Relaxed structures: Bi2Sb2SeTe5

Shear strain was applied to Bi2Sb2SeTe5 between [100] and [010]. The strain is the decrease of the right angle between them, in hundredths of a radian. Indices refer to the conventional cell of the ordered crystal (Cm). On the hexagonal axes of the simpler crystal in which Se and Sb aren't told apart, [010] is of the type <11-20> and [100] is of the type <10-10>. Only the atoms relaxed in the strained cells.

Bi2Sb2SeTe5 (Cm), relaxed in r2SCAN+D3(BJ) (VASP):
{"group": "Cm", "cell": {"a": 7.445, "b": 4.299, "c": 20.598, "beta": 96.93}, "sites": [["Bi", "2a", 0.2979, 0, 0.894], ["Bi", "2a", 0.302, 0.5, 0.406], ["Sb", "2a", 0.1974, 0.5, 0.0923], ["Sb", "2a", 0.2014, 0, 0.6041], ["Se", "2a", 0.1071, 0.5, 0.8217], ["Te", "2a", 0.0024, 0.5, 0.5069], ["Te", "2a", 0.1064, 0, 0.3193], ["Te", "2a", 0.3916, 0, 0.1748], ["Te", "2a", 0.3954, 0.5, 0.6858], ["Te", "2a", 0.4984, 0.5, 0.9951]]}

Bi2Sb2SeTe5 (started in Cm), relaxed in rev-vdW-DF2 (VASP) (doubtful: it relaxed to a cell whose proportions differ from the given one's by over 8%):
{"group": "R3m", "cell": {"a": 4.333, "c": 60.271}, "sites": [["Bi", "3a", 0, 0, 0.2973], ["Bi", "3a", 0, 0, 0.8014], ["Sb", "3a", 0, 0, 0.2021], ["Sb", "3a", 0, 0, 0.6981], ["Se", "3a", 0, 0, 0.6057], ["Te", "3a", 0, 0, 0.1049], ["Te", "3a", 0, 0, 0.3931], ["Te", "3a", 0, 0, 0.5023], ["Te", "3a", 0, 0, 0.8969], ["Te", "3a", 0, 0, 0.9983]]}

Bi2Sb2SeTe5 (Cm), +1.5% shear strain between [100] and [010], relaxed in r2SCAN+D3(BJ) (VASP):
10
Lattice="-3.7387 -2.1776 -0.0021 -3.7064 2.1218 -0.0021 2.4971 0.0188 -20.4507" pbc="T T T"
Sb 0.014 -0.011 -18.564
Te -2.468 -0.037 -16.879
Te -4.953 -0.016 -13.926
Bi 0.008 0.009 -12.149
Te -2.474 -0.019 -10.087
Sb -4.958 -0.054 -8.102
Te 0.005 -0.022 -6.427
Se -2.479 0.003 -3.646
Bi -4.961 -0.021 -2.17
Te 0.001 0.002 -0.098

Bi2Sb2SeTe5 (Cm), +1.5% shear strain between [100] and [010], relaxed in rev-vdW-DF2 (VASP):
10
Lattice="-3.7679 -2.1956 -0.0015 -3.7353 2.1393 -0.0015 2.5197 0.019 -20.087" pbc="T T T"
Sb 0.017 -0.008 -18.193
Te -2.485 -0.034 -16.486
Te -4.99 -0.02 -13.769
Bi 0.01 0.006 -11.971
Te -2.492 -0.019 -9.91
Sb -4.995 -0.05 -7.908
Te 0.007 -0.018 -6.214
Se -2.498 0 -3.678
Bi -5 -0.026 -2.173
Te 0.001 0.002 -0.104

Bi2Sb2SeTe5 (Cm), +3% shear strain between [100] and [010], relaxed in r2SCAN+D3(BJ) (VASP):
10
Lattice="-3.7548 -2.2055 -0.0022 -3.6903 2.0939 -0.0021 2.4971 0.0376 -20.4507" pbc="T T T"
Sb 0.014 -0.023 -18.565
Te -2.468 -0.076 -16.88
Te -4.953 -0.031 -13.924
Bi 0.009 0.02 -12.148
Te -2.474 -0.036 -10.085
Sb -4.959 -0.107 -8.101
Te 0.005 -0.042 -6.426
Se -2.479 0.004 -3.647
Bi -4.961 -0.045 -2.171
Te 0.001 0.003 -0.099

Bi2Sb2SeTe5 (Cm), +3% shear strain between [100] and [010], relaxed in rev-vdW-DF2 (VASP):
10
Lattice="-3.7841 -2.2237 -0.0015 -3.7191 2.1112 -0.0015 2.5197 0.0379 -20.087" pbc="T T T"
Sb 0.016 -0.017 -18.194
Te -2.484 -0.069 -16.487
Te -4.99 -0.039 -13.768
Bi 0.01 0.013 -11.971
Te -2.491 -0.037 -9.909
Sb -4.996 -0.1 -7.909
Te 0.006 -0.036 -6.214
Se -2.498 -0.002 -3.676
Bi -5 -0.053 -2.173
Te 0.001 0.004 -0.104

Bi2Sb2SeTe5 (Cm), +4.5% shear strain between [100] and [010], relaxed in r2SCAN+D3(BJ) (VASP):
10
Lattice="-3.7709 -2.2334 -0.0022 -3.6741 2.066 -0.0021 2.4971 0.0564 -20.4507" pbc="T T T"
Sb 0.014 -0.033 -18.566
Te -2.467 -0.112 -16.881
Te -4.954 -0.049 -13.923
Bi 0.007 0.028 -12.148
Te -2.475 -0.057 -10.086
Sb -4.963 -0.163 -8.102
Te 0.004 -0.065 -6.428
Se -2.477 0.009 -3.645
Bi -4.957 -0.063 -2.17
Te -3.768 -2.227 -0.101

Bi2Sb2SeTe5 (Cm), +4.5% shear strain between [100] and [010], relaxed in rev-vdW-DF2 (VASP):
10
Lattice="-3.8004 -2.2519 -0.0015 -3.7028 2.0831 -0.0015 2.5197 0.0569 -20.087" pbc="T T T"
Sb 0.015 -0.026 -18.194
Te -2.484 -0.103 -16.488
Te -4.99 -0.058 -13.767
Bi 0.01 0.021 -11.971
Te -2.491 -0.055 -9.909
Sb -4.999 -0.151 -7.91
Te 0.006 -0.054 -6.215
Se -2.496 -0.003 -3.674
Bi -4.998 -0.079 -2.172
Te 0.002 0.006 -0.103
